Relaxed structures: NbW2Si6

A uniaxial stress strained NbW2Si6 along [001]. Positive strain is tensile. Indices refer to the conventional cell of the ordered crystal (Fmmm). On the tetragonal axes of the simpler crystal in which Nb and W aren't told apart, [001] is of the type <110>. The atoms and the rest of the lattice relaxed, so that the only stress is the imposed one.

NbW2Si6 (Fmmm), -2% uniaxial strain along [001], relaxed in PBEsol (VASP):
{"group": "Fmmm", "cell": {"a": 4.561, "b": 7.96, "c": 13.394}, "sites": [["Nb", "4a", 0, 0, 0], ["Si", "8h", 0, 0.1664, 0.5], ["Si", "16m", 0, 0.1665, 0.1672], ["W", "8i", 0, 0, 0.3325]]}

NbW2Si6 (Fmmm), -1% uniaxial strain along [001], relaxed in PBEsol (VASP):
{"group": "Fmmm", "cell": {"a": 4.558, "b": 7.942, "c": 13.531}, "sites": [["Nb", "4a", 0, 0, 0], ["Si", "8h", 0, 0.1663, 0.5], ["Si", "16m", 0, 0.1662, 0.1672], ["W", "8i", 0, 0, 0.3325]]}

NbW2Si6 (Fmmm), +1% uniaxial strain along [001], relaxed in PBEsol (VASP):
{"group": "Fmmm", "cell": {"a": 4.552, "b": 7.913, "c": 13.804}, "sites": [["Nb", "4a", 0, 0, 0], ["Si", "8h", 0, 0.1659, 0.5], ["Si", "16m", 0, 0.1659, 0.1673], ["W", "8i", 0, 0, 0.3324]]}

NbW2Si6 (Fmmm), +2% uniaxial strain along [001], relaxed in PBEsol (VASP):
{"group": "Fmmm", "cell": {"a": 4.549, "b": 7.901, "c": 13.941}, "sites": [["Nb", "4a", 0, 0, 0], ["Si", "8h", 0, 0.1658, 0.5], ["Si", "16m", 0, 0.1658, 0.1673], ["W", "8i", 0, 0, 0.3323]]}

NbW2Si6 (Fmmm), +2% uniaxial strain along [001], other dimensions held, relaxed in PBEsol (VASP):
{"group": "Fmmm", "cell": {"a": 4.555, "b": 7.927, "c": 13.941}, "sites": [["Nb", "4a", 0, 0, 0], ["Si", "8h", 0, 0.1658, 0.5], ["Si", "16m", 0, 0.1657, 0.1673], ["W", "8i", 0, 0, 0.3323]]}
